Crystal record: Hg3CS (P3m1)

This crystal was modelled from Zn3CSe (P3m1; itself made from Mg3As2 by substitution) by replacing Se by S, then replacing Zn by Hg.

How was it computed?
VASP relaxed the cell in rev-vdW-DF2, with PBE PAW potentials (C, S, Hg), a 520 eV cutoff, Gaussian smearing of 0.1 eV.

Computing times, on virtual CPUs of a shared server
Method | k-points | One run
rev-vdW-DF2 (VASP) | 12×12×6 | 3.8 min on 2 CPUs
One run is the wall time to compute the 5-atom cell from scratch, at fixed geometry with those k-points, plus any analysis of its bands, orbitals and charges, which differs between methods.

A machine-learned potential finds that this structure, once disturbed, distorts and gains at least 269 meV per atom. The density of states is a broadened average over interpolated bands, and can be 20% or more from the value at the Fermi level itself. The formation energy's elemental references include diamond-cubic C and the S8 molecule.

Where are the atoms?
The crystal is trigonal (P3m1). Its primitive cell in extended XYZ format, in Å:
5
Lattice="3.9416 0 0 -1.9708 3.4135 0 0 0 7.7289" pbc="T T T"
C 1.971 1.138 2.389
Hg 0 0 2.138
Hg 1.971 1.138 4.612
Hg 0 2.276 0.073
S 0 0 6.245

What does the calculation predict?
Formation energy (eV/atom): rev-vdW-DF2 gives 0.815
Volume per atom (Å³): rev-vdW-DF2 gives 20.80
Density of states at E_F (states/eV per atom): rev-vdW-DF2 gives 0.36

It has no band gap in rev-vdW-DF2. Local-orbital LDA in the program CP2K disagrees on the volume per atom, giving 19.34 Å³.

What is known of its stability?
In rev-vdW-DF2 it is unstable against its elements.